Relaxed structures: Ga8TeSe7

In Ga8TeSe7, one Se atom in 14 (site 3 of 7) was replaced by P, Cl or I. All runs used one cell of 32 atoms, in which the atoms and the lattice relaxed.

Ga8TeSe7 (P1), relaxed in r2SCAN+D3(BJ):
32
Lattice="-1.2726 3.8011 6.4481 1.2745 3.7996 -6.4469 -16.5763 -1.9042 0.0655" pbc="T T T"
Ga -14.03 1.912 -6.117
Ga -8.789 3.781 -3.987
Ga -6.405 3.78 -3.514
Ga -0.486 1.918 -3.388
Se -10.116 1.881 -3.138
Ga -14.674 0.013 -2.879
Ga -14.673 3.813 -2.879
Se -1.807 3.819 -2.57
Se -5.491 1.88 -2.229
Se -13.758 1.913 -1.594
Ga -9.423 1.881 -0.77
Ga -9.422 5.682 -0.77
Ga -7.038 1.881 -0.301
Ga -7.037 5.681 -0.301
Ga -1.097 0.017 -0.243
Ga -1.096 3.817 -0.242
Se -10.744 -0.019 0.088
Se -10.743 3.782 0.089
Ga -15.303 1.913 0.33
Te -2.662 1.918 0.602
Te -2.661 5.718 0.603
Se -6.146 -0.02 1
Se -6.145 3.781 1.001
Se -14.415 0.013 1.632
Se -14.414 3.813 1.633
Ga -10.063 3.782 2.46
Ga -7.679 3.781 2.933
Ga -1.76 1.919 3.059
Se -11.389 1.881 3.31
Se -3.08 3.82 3.878
Se -6.765 1.88 4.219
Se -15.031 1.914 4.854

Ga8TeSe7 (P1), relaxed in rVV10:
32
Lattice="-1.3055 3.8911 6.6032 1.3067 3.8914 -6.6031 -16.5269 -1.9481 0.161" pbc="T T T"
Ga -13.923 1.949 -6.182
Ga -8.77 3.883 -4.029
Ga -0.493 1.953 -3.477
Ga -6.34 3.883 -3.546
Se -10.128 1.937 -3.16
Ga -14.584 0.005 -2.862
Ga -14.583 3.896 -2.862
Se -1.844 3.9 -2.638
Se -5.405 1.937 -2.231
Se -13.647 1.952 -1.547
Ga -9.422 1.937 -0.735
Ga -9.421 5.828 -0.735
Ga -6.99 1.937 -0.257
Ga -1.118 3.897 -0.256
Ga -6.989 5.828 -0.257
Se -10.773 -0.009 0.145
Se -10.772 3.882 0.145
Ga -15.229 1.949 0.422
Te -2.707 1.954 0.613
Te -2.707 5.845 0.613
Se -6.079 -0.009 1.077
Se -6.079 3.882 1.078
Se -14.324 0.005 1.758
Se -14.324 3.897 1.758
Ga -10.076 3.883 2.574
Ga -1.799 1.953 3.126
Ga -7.646 3.883 3.058
Se -11.434 1.936 3.443
Se -3.15 3.9 3.966
Se -6.711 1.937 4.372
Se -14.953 1.952 5.056
Ga -2.424 3.897 6.347

P substituting for Se (site 3 of 7) in Ga8TeSe7 (P1), 1 in 14, spin-polarized, relaxed in r2SCAN+D3(BJ):
32
Lattice="-1.2482 3.8094 6.4701 1.237 3.8109 -6.4732 -16.1065 -1.8822 0.084" pbc="T T T"
Ga -13.635 1.938 -6.128
Ga -8.503 3.811 -3.998
Ga -6.077 3.813 -3.636
Ga -0.547 1.915 -3.397
Se -9.833 1.912 -3.125
Ga -14.26 0.034 -2.883
Ga -14.267 3.843 -2.884
Se -1.851 3.818 -2.562
Se -5.305 1.919 -2.246
Se -13.358 1.941 -1.596
Ga -9.135 1.901 -0.752
Ga -9.14 5.723 -0.754
Ga -1.141 0.006 -0.237
Ga -6.747 1.803 -0.236
Ga -1.154 3.817 -0.231
Ga -6.751 5.823 -0.238
Se -10.468 0 0.109
Se -10.456 3.81 0.106
Ga -14.882 1.937 0.345
Te -2.698 1.903 0.623
Te -2.703 5.728 0.621
P -5.913 0.005 0.981
Se -5.956 3.815 0.97
Se -13.988 0.035 1.641
Se -13.991 3.844 1.639
Ga -9.784 3.811 2.479
Ga -7.394 3.813 2.949
Ga -1.791 1.911 3.075
Se -11.075 1.896 3.346
Se -3.092 3.818 3.905
Se -6.548 1.901 4.225
Se -14.599 1.94 4.873

P substituting for Se (site 3 of 7) in Ga8TeSe7 (P1), 1 in 14, spin-polarized, relaxed in rVV10:
32
Lattice="-1.2777 3.8974 6.6204 1.2627 3.8992 -6.6243 -16.1472 -1.9178 0.1468" pbc="T T T"
Ga -13.618 1.991 -6.215
Ga -8.537 3.903 -4.057
Ga -6.057 3.906 -3.7
Ga -0.553 1.959 -3.477
Se -9.906 1.959 -3.167
Ga -14.257 0.044 -2.891
Ga -14.265 3.941 -2.893
Se -1.889 3.906 -2.621
Se -5.271 1.967 -2.267
Se -13.331 1.996 -1.577
Ga -9.186 1.95 -0.739
Ga -9.193 5.857 -0.741
Ga -6.752 1.838 -0.206
Ga -1.172 3.904 -0.237
Ga -6.759 5.973 -0.208
Se -10.551 0.003 0.145
Se -10.545 3.901 0.141
Ga -14.891 1.99 0.408
Te -2.74 1.947 0.64
Te -2.747 5.86 0.637
P -5.883 0.01 1.036
Se -5.942 3.907 1.023
Se -13.978 0.045 1.737
Se -13.984 3.943 1.735
Ga -9.856 3.903 2.568
Ga -7.414 3.906 3.049
Ga -1.824 1.955 3.146
Se -11.175 1.942 3.454
Se -3.158 3.905 3.996
Se -6.542 1.95 4.355
Se -14.601 1.996 5.044
Ga -2.434 3.903 6.377

Cl substituting for Se (site 3 of 7) in Ga8TeSe7 (P1), 1 in 14, spin-polarized, relaxed in r2SCAN+D3(BJ) (doubtful: the cells may differ in a second way, such as a distortion that only some of them made, so their differences needn't come from the stated change):
32
Lattice="-1.2511 3.8003 6.4488 1.257 3.8183 -6.4582 -16.5164 -1.9169 0.0328" pbc="T T T"
Ga -13.983 1.895 -6.13
Ga -8.745 3.763 -3.992
Ga -0.498 1.905 -3.356
Ga -6.389 3.775 -3.424
Se -10.109 1.87 -3.195
Ga -14.626 -0.014 -2.887
Ga -14.618 3.795 -2.892
Se -1.813 3.81 -2.536
Se -5.347 1.863 -2.289
Se -13.712 1.889 -1.603
Ga -9.439 1.873 -0.813
Ga -7.147 2.565 -0.779
Ga -9.366 5.646 -0.802
Ga -6.978 5.553 -0.409
Ga -1.093 -0.005 -0.204
Ga -1.115 3.8 -0.203
Se -10.669 -0.055 0.083
Se -10.731 3.79 0.073
Ga -15.257 1.884 0.325
Te -2.669 1.886 0.646
Te -2.661 5.721 0.638
Cl -6.33 -0.092 0.943
Se -6.014 3.798 1.009
Se -14.351 -0.016 1.622
Se -14.354 3.786 1.618
Ga -10.001 3.786 2.428
Ga -7.607 3.8 2.891
Ga -1.748 1.891 3.098
Se -11.299 1.868 3.291
Se -3.06 3.799 3.917
Se -6.652 1.901 4.171
Se -14.956 1.883 4.843

Cl substituting for Se (site 3 of 7) in Ga8TeSe7 (P1), 1 in 14, spin-polarized, relaxed in rVV10 (doubtful):
32
Lattice="-1.2848 3.903 6.643 1.2954 3.9127 -6.6467 -16.401 -1.9768 0.1472" pbc="T T T"
Ga -8.733 3.905 -4.071
Ga -0.504 1.941 -3.479
Ga -6.309 3.927 -3.427
Se -10.065 1.936 -3.202
Ga -14.456 3.87 -2.891
Se -1.855 3.894 -2.639
Se -5.241 1.941 -2.268
Se -13.533 1.913 -1.568
Ga -9.394 1.947 -0.767
Ga -9.378 5.845 -0.776
Ga -6.921 2.117 -0.378
Ga -6.911 5.736 -0.372
Ga -1.141 3.892 -0.244
Se -10.693 -0.014 0.141
Se -10.693 3.909 0.169
Ga -15.116 1.913 0.411
Ga -15.087 5.822 0.409
Te -2.708 1.924 0.642
Te -2.697 5.866 0.643
Cl -6.2 0.004 1.022
Se -5.936 3.923 1.099
Se -14.201 -0.037 1.748
Se -14.198 3.861 1.747
Ga -9.969 3.906 2.584
Ga -7.53 3.92 3.066
Ga -1.793 1.932 3.163
Se -11.347 1.976 3.441
Ga -15.749 3.866 3.753
Se -3.139 3.89 4.004
Se -6.541 1.992 4.383
Se -14.815 1.913 5.067
Ga -2.398 3.89 6.39

I substituting for Se (site 3 of 7) in Ga8TeSe7 (P1), 1 in 14, relaxed in r2SCAN+D3(BJ):
32
Lattice="-1.3083 3.8291 6.5068 1.3104 3.8396 -6.5126 -16.6317 -1.9217 0.1466" pbc="T T T"
Ga -8.896 3.847 -3.942
Ga -6.548 3.85 -3.261
Se -10.186 1.908 -3.112
Ga -14.668 3.818 -2.864
Se -1.748 3.82 -2.641
Se -5.494 1.906 -2.177
Se -13.768 1.898 -1.573
Ga -9.54 1.951 -0.727
Ga -9.539 5.746 -0.728
Ga -7.128 2.118 -0.345
Ga -1.041 3.818 -0.3
Ga -7.131 5.575 -0.345
Se -10.793 0.015 0.168
Se -10.837 3.849 0.185
Ga -15.306 1.896 0.37
Ga -15.315 5.73 0.37
Te -2.601 1.907 0.566
Te -2.595 5.732 0.566
I -6.05 0.016 1.139
Se -6.17 3.849 1.125
Se -14.452 -0.023 1.69
Se -14.455 3.813 1.686
Ga -10.151 3.846 2.553
Ga -7.757 3.845 3.034
Ga -1.74 1.9 3.053
Ga -1.739 5.727 3.054
Se -11.488 1.954 3.398
Ga -15.978 3.81 3.645
Se -3.068 3.813 3.869
Se -6.809 1.958 4.337
Se -15.083 1.896 4.943
Ga -2.362 3.815 6.21

I substituting for Se (site 3 of 7) in Ga8TeSe7 (P1), 1 in 14, relaxed in rVV10:
32
Lattice="-1.3443 3.9296 6.6644 1.3484 3.9308 -6.6643 -16.5927 -1.974 0.251" pbc="T T T"
Ga -8.89 3.938 -3.992
Ga -6.486 3.944 -3.298
Se -10.201 1.953 -3.132
Ga -14.584 3.909 -2.824
Se -1.783 3.917 -2.698
Se -5.403 1.959 -2.17
Se -13.664 1.938 -1.507
Ga -9.553 1.988 -0.687
Ga -9.551 5.882 -0.69
Ga -7.084 2.157 -0.293
Ga -1.058 3.915 -0.303
Ga -7.08 5.721 -0.297
Se -10.837 0.006 0.216
Se -10.873 3.939 0.239
Ga -15.236 1.942 0.486
Ga -15.25 5.875 0.484
Te -2.649 1.962 0.581
Te -2.641 5.873 0.586
I -5.982 0.008 1.219
Se -6.087 3.942 1.192
Se -14.367 -0.028 1.835
Se -14.373 3.911 1.836
Ga -10.166 3.936 2.671
Ga -1.785 1.956 3.127
Ga -1.784 5.876 3.132
Ga -7.715 3.942 3.155
Se -11.547 1.994 3.532
Ga -15.934 3.907 3.839
Se -3.145 3.917 3.968
Se -6.75 1.997 4.495
Se -15.016 1.945 5.163
Ga -2.425 3.918 6.366
